Relaxed structures: YInGaN3

Films of YInGaN3 were cut with (001) or (100) faces. Each has the bulk's composition, and bare surfaces. Indices refer to the conventional cell of the ordered crystal (P21). The in-plane lattice was held at the bulk's, and all atoms relaxed.

YInGaN3 (P21), relaxed in PBEsol:
{"group": "P2_1", "cell": {"a": 6.105, "b": 5.389, "c": 6.118, "beta": 119.87}, "sites": [["Ga", "2a", 0.344, 0.5113, 0.0008], ["In", "2a", 0.3404, 0.0164, 0.3331], ["N", "2a", 0.0223, 0.5955, 0.6921], ["N", "2a", 0.3431, 0.6145, 0.3059], ["N", "2a", 0.3743, 0.1505, 0.021], ["Y", "2a", 0.012, 0.0237, 0.6869]]}

YInGaN3 (P21), relaxed in r2SCAN:
{"group": "P2_1", "cell": {"a": 6.119, "b": 5.413, "c": 6.13, "beta": 119.78}, "sites": [["Ga", "2a", 0.344, 0.511, 0.0012], ["In", "2a", 0.3414, 0.0159, 0.3329], ["N", "2a", 0.0222, 0.5943, 0.694], ["N", "2a", 0.344, 0.615, 0.3061], ["N", "2a", 0.3761, 0.1518, 0.0217], ["Y", "2a", 0.0128, 0.024, 0.6876]]}

The (001) surface of YInGaN3 (P21), 10.6 Å film, relaxed in HSE06:
24
Lattice="5.4101 0 0 0 6.1072 0 0 0 21.8391" pbc="T T F"
Y 0.123 1.917 6.472
N 3.35 1.93 6.647
N 0.616 4.021 6.693
In 2.697 3.909 6.763
Ga 2.771 0.933 8.239
Ga 0.067 5.085 8.214
N 3.524 5.243 8.157
N 0.799 0.811 8.289
N 3.312 1.849 9.91
N 0.518 4.112 9.9
In 0.078 1.968 9.973
Y 2.833 4.051 9.976
In 2.783 1.07 11.866
N 0.607 1.188 11.929
N 3.223 5.033 11.939
Y 0.128 5.094 11.863
N 3.504 2.226 13.55
Ga 0.066 2.105 13.6
Ga 2.772 4.059 13.625
N 0.819 3.901 13.683
N 3.321 5.124 15.146
In 5.402 5.236 15.076
N 0.645 1.108 15.192
Y 2.828 1.121 15.367

The (001) surface of YInGaN3 (P21), 10.6 Å film, relaxed in PBEsol:
24
Lattice="5.3889 0 0 0 6.1047 0 0 0 21.8391" pbc="T T F"
Y 0.138 1.888 6.463
N 3.343 1.889 6.634
N 0.606 3.988 6.718
In 2.7 3.876 6.767
Ga 2.761 0.921 8.239
Ga 0.069 5.076 8.223
N 3.507 5.231 8.162
N 0.79 0.804 8.289
N 3.289 1.845 9.903
N 0.51 4.117 9.912
In 0.079 1.971 9.972
Y 2.815 4.042 9.973
In 2.774 1.065 11.867
N 0.594 1.191 11.936
N 3.204 5.024 11.927
Y 0.12 5.099 11.866
N 3.485 2.232 13.55
Ga 0.066 2.115 13.601
Ga 2.763 4.065 13.616
N 0.813 3.91 13.677
N 3.3 5.153 15.121
In 0.005 5.265 15.072
N 0.649 1.148 15.205
Y 2.833 1.148 15.376

The (001) surface of YInGaN3 (P21), 10.6 Å film, relaxed in r2SCAN:
24
Lattice="5.4136 0 0 0 6.1189 0 0 0 21.8391" pbc="T T F"
Y 0.133 1.905 6.455
N 3.353 1.922 6.642
In 2.709 3.917 6.744
N 0.612 4.021 6.698
N 3.53 5.26 8.149
Ga 2.772 0.933 8.234
Ga 0.067 5.096 8.212
N 0.802 0.806 8.285
N 3.307 1.849 9.903
N 0.507 4.125 9.898
In 0.078 1.972 9.97
Y 2.832 4.059 9.967
In 2.785 1.072 11.869
N 0.601 1.194 11.936
N 3.213 5.037 11.941
Y 0.125 5.103 11.872
Ga 0.065 2.11 13.605
N 3.509 2.238 13.554
Ga 2.774 4.066 13.627
N 0.823 3.902 13.69
N 3.319 5.141 15.141
In 0.002 5.246 15.095
N 0.646 1.122 15.197
Y 2.84 1.138 15.385

The (100) surface of YInGaN3 (P21), 10.6 Å film, relaxed in HSE06:
24
Lattice="6.1161 0 0 0 5.4101 0 0 0 22.256" pbc="T T F"
N 2.009 3.564 6.588
N 3.909 0.662 6.712
In 3.856 2.707 6.794
Ga 2.233 5.348 6.954
N 1.1 0.548 8.381
Y 1.049 2.834 8.418
Y 5.02 0.127 8.523
N 4.971 3.243 8.579
In 2.059 0.098 10.309
Ga 4.068 2.778 10.304
N 2.204 3.352 10.305
N 4.059 0.836 10.467
N 5.06 3.541 11.789
In 0.943 2.804 11.947
Ga 5.051 0.073 11.952
N 0.799 0.647 11.951
N 4.148 0.538 13.677
Y 4.099 2.832 13.733
Y 1.954 0.129 13.838
N 1.902 3.253 13.875
Ga 0.77 2.643 15.302
In 5.262 0.002 15.462
N 5.21 3.367 15.544
N 0.993 0.859 15.668

The (100) surface of YInGaN3 (P21), 10.6 Å film, relaxed in PBEsol:
24
Lattice="6.1179 0 0 0 5.3889 0 0 0 22.256" pbc="T T F"
N 2.006 3.546 6.582
N 3.916 0.652 6.711
In 3.869 2.708 6.801
Ga 2.23 5.333 6.961
N 1.084 0.544 8.381
Y 1.054 2.823 8.421
Y 5.015 0.126 8.53
N 4.987 3.23 8.594
In 2.053 0.103 10.306
Ga 4.074 2.769 10.306
N 2.21 3.333 10.299
N 4.057 0.83 10.466
N 5.064 3.524 11.79
Ga 5.048 0.075 11.951
N 0.793 0.638 11.957
In 0.951 2.797 11.95
N 4.134 0.535 13.662
Y 4.106 2.821 13.726
Y 1.949 0.128 13.835
N 1.92 3.238 13.875
Ga 0.773 2.639 15.295
In 5.252 0.013 15.455
N 5.206 3.346 15.545
N 0.998 0.852 15.674

The (100) surface of YInGaN3 (P21), 10.6 Å film, relaxed in r2SCAN:
24
Lattice="6.1302 0 0 0 5.4136 0 0 0 22.256" pbc="T T F"
N 2.017 3.571 6.569
N 3.917 0.66 6.703
In 3.879 2.719 6.772
Ga 2.237 5.356 6.944
N 1.102 0.54 8.374
Y 1.058 2.836 8.408
Y 5.029 0.128 8.524
N 4.986 3.238 8.583
In 2.064 0.1 10.31
Ga 4.08 2.779 10.302
N 2.216 3.35 10.301
N 4.069 0.839 10.474
N 5.071 3.546 11.782
In 0.946 2.806 11.946
Ga 5.06 0.072 11.954
N 0.793 0.643 11.955
N 4.154 0.531 13.673
Y 4.11 2.835 13.732
Y 1.952 0.129 13.848
N 1.907 3.247 13.882
Ga 0.772 2.649 15.312
In 5.26 0.012 15.484
N 5.223 3.367 15.553
N 0.992 0.865 15.687
